Relaxed structures: MnRuNiGa

One point defect at a time was put into MnRuNiGa: Mn-on-Ga antisite; Ni-on-Ga antisite; Ru-on-Ga antisite. The perfect cell has 32 atoms. Its lattice was held, and the atoms relaxed.

A neutral Mn-on-Ga antisite in MnRuNiGa (F-43m), 32-atom cell, spin-polarized, relaxed in r2SCAN:
{"group": "F-43m", "cell": {"a": 11.777}, "sites": [["Ga", "4c", 0.25, 0.25, 0.25], ["Ga", "24f", 0, 0, 0.25], ["Mn", "4a", 0, 0, 0], ["Mn", "4b", 0, 0, 0.5], ["Mn", "4d", 0.25, 0.25, 0.75], ["Mn", "24g", 0.0001, 0.25, 0.25], ["Ni", "16e", 0.1248, 0.1248, 0.1248], ["Ni", "16e", 0.1255, 0.1255, 0.6255], ["Ru", "16e", 0.1246, 0.1246, 0.8754], ["Ru", "16e", 0.1246, 0.1246, 0.3754]]}

A neutral Mn-on-Ga antisite in MnRuNiGa (F-43m), 32-atom cell, spin-polarized, relaxed in PBEsol:
{"group": "F-43m", "cell": {"a": 11.688}, "sites": [["Ga", "4c", 0.25, 0.25, 0.25], ["Ga", "24f", 0, 0, 0.2498], ["Mn", "4a", 0, 0, 0], ["Mn", "4b", 0, 0, 0.5], ["Mn", "4d", 0.25, 0.25, 0.75], ["Mn", "24g", 0.0003, 0.25, 0.25], ["Ni", "16e", 0.1247, 0.1247, 0.1247], ["Ni", "16e", 0.1259, 0.1259, 0.6259], ["Ru", "16e", 0.1247, 0.1247, 0.3753], ["Ru", "16e", 0.1257, 0.1257, 0.8743]]}

A neutral Ni-on-Ga antisite in MnRuNiGa (F-43m), 32-atom cell, spin-polarized, relaxed in r2SCAN:
{"group": "F-43m", "cell": {"a": 11.777}, "sites": [["Ga", "4c", 0.25, 0.25, 0.25], ["Ga", "24f", 0, 0, 0.2497], ["Mn", "4a", 0, 0, 0], ["Mn", "4b", 0, 0, 0.5], ["Mn", "24g", 0.0006, 0.25, 0.75], ["Ni", "4d", 0.25, 0.25, 0.75], ["Ni", "16e", 0.1243, 0.1243, 0.1243], ["Ni", "16e", 0.1267, 0.1267, 0.6267], ["Ru", "16e", 0.1244, 0.1244, 0.3756], ["Ru", "16e", 0.1255, 0.1255, 0.8745]]}

A neutral Ni-on-Ga antisite in MnRuNiGa (F-43m), 32-atom cell, spin-polarized, relaxed in PBEsol:
{"group": "F-43m", "cell": {"a": 11.688}, "sites": [["Ga", "4c", 0.25, 0.25, 0.25], ["Ga", "24f", 0, 0, 0.2501], ["Mn", "4a", 0, 0, 0], ["Mn", "4b", 0, 0, 0.5], ["Mn", "24g", 0.0029, 0.25, 0.75], ["Ni", "4d", 0.25, 0.25, 0.75], ["Ni", "16e", 0.1246, 0.1246, 0.6246], ["Ni", "16e", 0.125, 0.125, 0.125], ["Ru", "16e", 0.1254, 0.1254, 0.8746], ["Ru", "16e", 0.1255, 0.1255, 0.3745]]}

A neutral Ru-on-Ga antisite in MnRuNiGa (F-43m), 32-atom cell, spin-polarized, relaxed in r2SCAN:
{"group": "F-43m", "cell": {"a": 11.777}, "sites": [["Ga", "4c", 0.25, 0.25, 0.25], ["Ga", "24f", 0, 0, 0.2493], ["Mn", "4a", 0, 0, 0], ["Mn", "4b", 0, 0, 0.5], ["Mn", "24g", 0.0024, 0.25, 0.25], ["Ni", "16e", 0.1243, 0.1243, 0.1243], ["Ni", "16e", 0.1251, 0.1251, 0.6251], ["Ru", "4d", 0.25, 0.25, 0.75], ["Ru", "16e", 0.1239, 0.1239, 0.3761], ["Ru", "16e", 0.1254, 0.1254, 0.8746]]}

A neutral Ru-on-Ga antisite in MnRuNiGa (F-43m), 32-atom cell, spin-polarized, relaxed in PBEsol (doubtful):
{"group": "F-43m", "cell": {"a": 11.688}, "sites": [["Ga", "4c", 0.25, 0.25, 0.25], ["Ga", "24f", 0, 0, 0.25], ["Mn", "4a", 0, 0, 0], ["Mn", "4b", 0, 0, 0.5], ["Mn", "24g", 0.0027, 0.25, 0.75], ["Ni", "16e", 0.1217, 0.1217, 0.6217], ["Ni", "16e", 0.125, 0.125, 0.125], ["Ru", "4d", 0.25, 0.25, 0.75], ["Ru", "16e", 0.1242, 0.1242, 0.8758], ["Ru", "16e", 0.1258, 0.1258, 0.3742]]}
